Relaxed structures: TaSn3S2Se6

In TaSn3S2Se6, every Ta atom was replaced by V, Nb or W. Each began in the structure of TaSn3S2Se6, and the atoms and the lattice relaxed within its symmetry.

TaSn3S2Se6 (P2/m), relaxed in rev-vdW-DF2 (VASP):
{"group": "P2/m", "cell": {"a": 6.033, "b": 3.711, "c": 13.412, "beta": 90.03}, "sites": [["S", "2n", 0.2461, 0.5, 0.1635], ["Se", "2m", 0.255, 0, 0.4213], ["Se", "2m", 0.2695, 0, 0.9181], ["Se", "2n", 0.2544, 0.5, 0.6544], ["Sn", "1b", 0, 0.5, 0], ["Sn", "2m", 0.0064, 0, 0.2457], ["Ta", "1f", 0, 0.5, 0.5]]}

TaSn3S2Se6 (P2/m), relaxed in r2SCAN+rVV10 (VASP):
{"group": "P2/m", "cell": {"a": 6.132, "b": 3.697, "c": 13.295, "beta": 90.02}, "sites": [["S", "2n", 0.2375, 0.5, 0.8363], ["Se", "2m", 0.2487, 0, 0.5802], ["Se", "2m", 0.2616, 0, 0.0816], ["Se", "2n", 0.2476, 0.5, 0.3438], ["Sn", "1b", 0, 0.5, 0], ["Sn", "2m", 0.0049, 0, 0.7544], ["Ta", "1f", 0, 0.5, 0.5]]}

VSn3S2Se6 (P2/m), spin-polarized, relaxed in r2SCAN+rVV10 (VASP):
{"group": "P2/m", "cell": {"a": 6.001, "b": 3.697, "c": 13.042, "beta": 90.97}, "sites": [["S", "2n", 0.2373, 0.5, 0.8338], ["Se", "2m", 0.2461, 0, 0.5788], ["Se", "2m", 0.2683, 0, 0.0844], ["Se", "2n", 0.2562, 0.5, 0.3469], ["Sn", "1b", 0, 0.5, 0], ["Sn", "2m", 0.0012, 0, 0.251], ["V", "1f", 0, 0.5, 0.5]]}

WSn3S2Se6 (P2/m), relaxed in r2SCAN+rVV10 (VASP):
{"group": "P2/m", "cell": {"a": 6.02, "b": 3.688, "c": 13.322, "beta": 90.33}, "sites": [["S", "2n", 0.2454, 0.5, 0.163], ["Se", "2m", 0.2468, 0, 0.4213], ["Se", "2m", 0.2641, 0, 0.9174], ["Se", "2n", 0.2435, 0.5, 0.6516], ["Sn", "1b", 0, 0.5, 0], ["Sn", "2m", 0.0118, 0, 0.2452], ["W", "1f", 0, 0.5, 0.5]]}
